Relaxed structures: IrPt3Si4

The amount of Ga in IrPt3Si4 was varied, by putting it in place of one Si atom (site 1 of 4) in cells of 32, 16 and 8 atoms. In each cell the atoms and the lattice relaxed.

IrPt3Si4 (Pm), relaxed in PBEsol (CP2K):
{"group": "Pm", "cell": {"a": 5.473, "b": 3.614, "c": 5.949, "beta": 90.31}, "sites": [["Ir", "1b", 0.5003, 0.5, 0.3054], ["Pt", "1a", 0.002, 0, 0.8069], ["Pt", "1a", 0.5004, 0, 0.6921], ["Pt", "1b", 0.0012, 0.5, 0.1941], ["Si", "1a", 0.3299, 0, 0.0892], ["Si", "1a", 0.8123, 0, 0.4093], ["Si", "1b", 0.182, 0.5, 0.583], ["Si", "1b", 0.6719, 0.5, 0.9199]]}

Ga substituting for Si (site 1 of 4) in IrPt3Si4 (Pm), 6.25% Ga, relaxed in r2SCAN (VASP):
32
Lattice="-5.9914 -5.5088 0 -6.0514 5.4995 0 0.03 -5.5042 -7.1843" pbc="T T T"
Si -5.476 -9.193 -6.312
Si -9.511 -6.556 -6.279
Si -3.502 -6.562 -6.304
Pt -7.18 -5.463 -6.255
Pt -1.142 -5.481 -6.291
Si -5.482 -3.695 -6.283
Pt -7.828 -2.729 -6.284
Pt -7.857 -8.27 -6.209
Si -6.437 -7.311 -4.5
Pt -4.799 -5.524 -4.497
Si -8.546 -4.513 -4.485
Si -2.525 -4.508 -4.495
Ir -10.226 -2.778 -4.518
Ir -4.204 -2.774 -4.462
Si -6.467 -1.807 -4.48
Pt -4.829 -0.02 -4.483
Pt -7.887 -2.766 -2.771
Pt -7.163 -5.486 -2.689
Si -5.506 -3.689 -2.668
Pt -1.806 -2.724 -2.696
Si -9.541 -1.052 -2.702
Si -3.532 -1.058 -2.676
Pt -7.21 0.041 -2.725
Si -5.512 1.809 -2.697
Ir -4.143 -2.794 -0.898
Ga -6.52 -1.775 -0.898
Pt -10.839 -0.025 -0.898
Pt -4.776 0.015 -0.898
Si -8.537 0.991 -0.898
Si -2.518 1.034 -0.898
Ir -4.211 2.746 -0.898
Si -6.492 3.702 -0.898

Ga substituting for Si (site 1 of 4) in IrPt3Si4 (Pm), 6.25% Ga, relaxed in PBE (VASP):
32
Lattice="-6.0277 -5.5504 0 -6.0869 5.5399 0 0.0296 -5.5451 -7.2171" pbc="T T T"
Si -5.506 -9.266 -6.342
Si -9.573 -6.608 -6.306
Si -3.527 -6.613 -6.334
Pt -7.22 -5.502 -6.28
Pt -1.145 -5.525 -6.321
Si -5.509 -3.723 -6.311
Pt -7.875 -2.75 -6.312
Pt -7.912 -8.337 -6.232
Si -6.479 -7.363 -4.523
Pt -4.833 -5.563 -4.518
Si -8.596 -4.548 -4.505
Si -2.539 -4.542 -4.516
Ir -10.285 -2.799 -4.543
Ir -4.227 -2.794 -4.478
Si -6.508 -1.817 -4.499
Pt -4.862 -0.018 -4.503
Pt -7.942 -2.792 -2.789
Pt -7.203 -5.53 -2.7
Si -5.536 -3.721 -2.679
Pt -1.818 -2.745 -2.709
Si -9.603 -1.062 -2.715
Si -3.557 -1.068 -2.688
Pt -7.25 0.043 -2.741
Si -5.539 1.822 -2.711
Ir -4.16 -2.816 -0.902
Ga -6.564 -1.79 -0.902
Pt -10.908 -0.025 -0.902
Pt -4.808 0.021 -0.902
Si -8.583 0.997 -0.902
Si -2.529 1.043 -0.902
Ir -4.232 2.769 -0.902
Si -6.532 3.731 -0.902

Ga substituting for Si (site 1 of 4) in IrPt3Si4 (Pm), 12.5% Ga, relaxed in r2SCAN (VASP):
16
Lattice="0.0257 -5.4944 -3.591 -0.0257 5.4944 -3.591 6.0579 0.0095 3.591" pbc="T T T"
Pt 1.258 0.021 -4.489
Pt 4.199 -2.744 -2.77
Si 0.519 -3.679 -2.698
Si 2.514 -1.055 -2.716
Pt 4.865 0.043 -2.732
Si 0.494 1.815 -2.689
Si 2.488 4.439 -2.671
Pt 4.173 2.75 -2.616
Si 3.535 -4.441 -0.898
Ir 1.838 -2.745 -0.898
Ga 5.561 -1.758 -0.898
Pt 1.231 -0.019 -0.898
Si 3.511 0.98 -0.898
Ir 1.821 2.706 -0.898
Si 5.592 3.721 -0.898
Pt 4.865 0.043 0.937

Ga substituting for Si (site 1 of 4) in IrPt3Si4 (Pm), 12.5% Ga, relaxed in PBE (VASP):
16
Lattice="0.0253 -5.527 -3.6154 -0.0253 5.527 -3.6154 6.0927 0.0102 3.6154" pbc="T T T"
Pt 1.263 0.028 -4.519
Pt 4.218 -2.763 -2.794
Pt 4.897 0.042 -2.756
Si 0.528 -3.702 -2.716
Si 2.521 -1.065 -2.736
Si 0.503 1.825 -2.707
Si 2.496 4.462 -2.687
Pt 4.193 2.764 -2.629
Si 3.559 -4.464 -0.904
Ir 1.851 -2.757 -0.904
Ga 5.587 -1.769 -0.904
Pt 1.236 -0.015 -0.904
Si 3.536 0.982 -0.904
Ir 1.836 2.723 -0.904
Si 5.621 3.747 -0.904
Pt 4.897 0.042 0.948

Ga substituting for Si (site 1 of 4) in IrPt3Si4 (Pm), 25% Ga, relaxed in r2SCAN (VASP):
8
Lattice="0 0 3.5754 0.0292 -5.4951 0 6.1437 0.0063 0" pbc="T T T"
Pt 4.941 -5.445 0.894
Si 0.509 -3.679 0.894
Pt 4.232 -2.768 0.894
Si 2.56 -1.078 0.894
Pt 1.354 -5.491 2.682
Si 3.591 -4.465 2.682
Ir 1.864 -2.78 2.682
Ga 5.671 -1.746 2.682

Ga substituting for Si (site 1 of 4) in IrPt3Si4 (Pm), 25% Ga, relaxed in PBE (VASP):
8
Lattice="0 0 3.5998 0.0307 -5.5292 0 6.1882 0.0049 0" pbc="T T T"
Pt 4.98 -5.477 0.9
Si 0.52 -3.706 0.9
Pt 4.254 -2.788 0.9
Si 2.573 -1.089 0.9
Pt 1.369 -5.521 2.7
Si 3.622 -4.491 2.7
Ir 1.88 -2.797 2.7
Ga 5.71 -1.757 2.7

Ga substituting for Si (site 1 of 4) in IrPt3Si4 (Pm), 25% Ga, relaxed in PBEsol (CP2K):
8
Lattice="0 0 3.5827 0.0263 -5.475 0 6.1043 0.0094 0" pbc="T T T"
Pt 4.922 -5.439 0.896
Si 0.519 -3.661 0.896
Pt 4.198 -2.773 0.896
Si 2.531 -1.068 0.896
Pt 1.321 -5.454 2.687
Si 3.578 -4.457 2.687
Ir 1.867 -2.756 2.687
Ga 5.612 -1.729 2.687
